Relaxed structures: TiW4Ru5

The amount of Ta in TiW4Ru5 was varied, by putting it in place of one W atom (site 1 of 2) in cells of 20 and 10 atoms. In each cell the atoms and the lattice relaxed.

TiW4Ru5 (P4/mmm), relaxed in MS2 (VASP):
{"group": "P4/mmm", "cell": {"a": 2.845, "c": 17.761}, "sites": [["Ru", "1c", 0.5, 0.5, 0], ["Ru", "2h", 0.5, 0.5, 0.2043], ["Ru", "2h", 0.5, 0.5, 0.4092], ["Ti", "1b", 0, 0, 0.5], ["W", "2g", 0, 0, 0.1024], ["W", "2g", 0, 0, 0.3076]]}

TiW4Ru5 (P4/mmm), relaxed in optB88-vdW (CP2K):
{"group": "P4/mmm", "cell": {"a": 2.882, "c": 18.058}, "sites": [["Ru", "1c", 0.5, 0.5, 0], ["Ru", "2h", 0.5, 0.5, 0.2049], ["Ru", "2h", 0.5, 0.5, 0.4103], ["Ti", "1b", 0, 0, 0.5], ["W", "2g", 0, 0, 0.1026], ["W", "2g", 0, 0, 0.3083]]}

Ta substituting for W (site 1 of 2) in TiW4Ru5 (P4/mmm), 12.5% Ta, relaxed in r2SCAN (VASP):
20
Lattice="2.8884 -2.8884 0 2.8884 2.8884 0 -2.8884 0 17.7601" pbc="T T T"
W 0 0 1.825
W 2.888 0 1.821
Ru 1.444 -1.444 3.631
Ru 1.444 1.444 3.631
W 0 0 5.478
W 2.888 0 5.476
Ru 1.444 -1.444 7.275
Ru 1.444 1.444 7.275
Ti 0 0 8.891
Ti 2.888 0 8.863
Ru 1.444 -1.444 10.449
Ru 1.444 1.444 10.449
Ta 0 0 12.295
W 2.888 0 12.269
Ru 1.444 -1.444 14.168
Ru 1.444 1.444 14.168
W 0 0 15.928
W 2.888 0 15.954
Ru -1.444 -1.444 17.757
Ru -1.444 1.444 17.757

Ta substituting for W (site 1 of 2) in TiW4Ru5 (P4/mmm), 12.5% Ta, relaxed in PBEsol (VASP):
20
Lattice="2.8652 -2.8652 0 2.8652 2.8652 0 -2.8652 0 17.7358" pbc="T T T"
Ru 1.433 -1.433 0
Ru 1.433 1.433 0
W 0 0 1.824
W 2.865 0 1.82
Ru 1.433 -1.433 3.631
Ru 1.433 1.433 3.631
W 0 0 5.475
W 2.865 0 5.473
Ru 1.433 -1.433 7.269
Ru 1.433 1.433 7.269
Ti 0 0 8.881
Ti 2.865 0 8.851
Ru 1.433 -1.433 10.432
Ru 1.433 1.433 10.432
W 2.865 0 12.248
Ta 0 0 12.271
Ru 1.433 -1.433 14.138
Ru 1.433 1.433 14.138
W 0 0 15.906
W 2.865 0 15.93

Ta substituting for W (site 1 of 2) in TiW4Ru5 (P4/mmm), 12.5% Ta, relaxed in MS2 (VASP):
20
Lattice="2.8639 -2.8639 0 2.8639 2.8639 0 -2.8639 0 17.6432" pbc="T T T"
Ru 1.432 -1.432 0
Ru 1.432 1.432 0
W 0 0 1.81
W 2.864 0 1.806
Ru 1.432 -1.432 3.601
Ru 1.432 1.432 3.601
W 0 0 5.43
W 2.864 0 5.43
Ru 1.432 -1.432 7.208
Ru 1.432 1.432 7.208
Ti 0 0 8.825
Ti 2.864 0 8.809
Ru 1.432 -1.432 10.388
Ru 1.432 1.432 10.388
Ta 0 0 12.223
W 2.864 0 12.198
Ru 1.432 -1.432 14.091
Ru 1.432 1.432 14.091
W 0 0 15.829
W 2.864 0 15.852

Ta substituting for W (site 1 of 2) in TiW4Ru5 (P4/mmm), 12.5% Ta, relaxed in optB88-vdW (CP2K):
20
Lattice="2.8998 -2.8998 0 2.8998 2.8998 0 -2.8998 0 17.9372" pbc="T T T"
Ru 1.45 -1.45 -0.001
Ru 1.45 1.45 -0.001
W 0 0 1.846
W 2.9 0 1.838
Ru 1.45 -1.45 3.672
Ru 1.45 1.45 3.672
W 0 0 5.534
W 2.9 0 5.529
Ru 1.45 -1.45 7.347
Ru 1.45 1.45 7.347
Ti 2.9 0 8.949
Ti 0 0 8.986
Ru 1.45 -1.45 10.554
Ru 1.45 1.45 10.554
Ta 0 0 12.416
W 2.9 0 12.391
Ru 1.45 -1.45 14.303
Ru 1.45 1.45 14.303
W 0 0 16.084
W 2.9 0 16.114

Ta substituting for W (site 1 of 2) in TiW4Ru5 (P4/mmm), 25% Ta, relaxed in r2SCAN (VASP):
10
Lattice="-2.9042 0 0 0 -2.9042 0 0 0 17.6876" pbc="T T T"
Ru -1.452 -1.452 -0.001
W 0 0 1.812
Ru -1.452 -1.452 3.631
W 0 0 5.45
Ru -1.452 -1.452 7.226
Ti 0 0 8.843
Ru -1.452 -1.452 10.397
Ta 0 0 12.236
Ru -1.452 -1.452 14.125
W 0 0 15.875

Ta substituting for W (site 1 of 2) in TiW4Ru5 (P4/mmm), 25% Ta, relaxed in PBEsol (VASP):
10
Lattice="-2.8809 0 0 0 -2.8809 0 0 0 17.6587" pbc="T T T"
Ru -1.44 -1.44 0.004
W 0 0 1.814
Ru -1.44 -1.44 3.626
W 0 0 5.445
Ru -1.44 -1.44 7.217
Ti 0 0 8.828
Ru -1.44 -1.44 10.369
Ta 0 0 12.209
Ru -1.44 -1.44 14.102
W 0 0 15.851

Ta substituting for W (site 1 of 2) in TiW4Ru5 (P4/mmm), 25% Ta, relaxed in MS2 (VASP):
10
Lattice="-2.879 0 0 0 -2.879 0 0 0 17.5971" pbc="T T T"
Ru -1.44 -1.44 0.01
W 0 0 1.806
Ru -1.44 -1.44 3.606
W 0 0 5.408
Ru -1.44 -1.44 7.165
Ti 0 0 8.784
Ru -1.44 -1.44 10.335
Ta 0 0 12.179
Ru -1.44 -1.44 14.086
W 0 0 15.807

Ta substituting for W (site 1 of 2) in TiW4Ru5 (P4/mmm), 25% Ta, relaxed in optB88-vdW (CP2K):
10
Lattice="-2.9174 0 0 0 -2.9174 0 0 0 17.8321" pbc="T T T"
W 0 0 1.829
Ru -1.459 -1.459 3.658
W 0 0 5.496
Ru -1.459 -1.459 7.29
Ti 0 0 8.916
Ru -1.459 -1.459 10.482
Ta 0 0 12.335
Ru -1.459 -1.459 14.237
W 0 0 16.004
Ru -1.459 -1.459 17.83
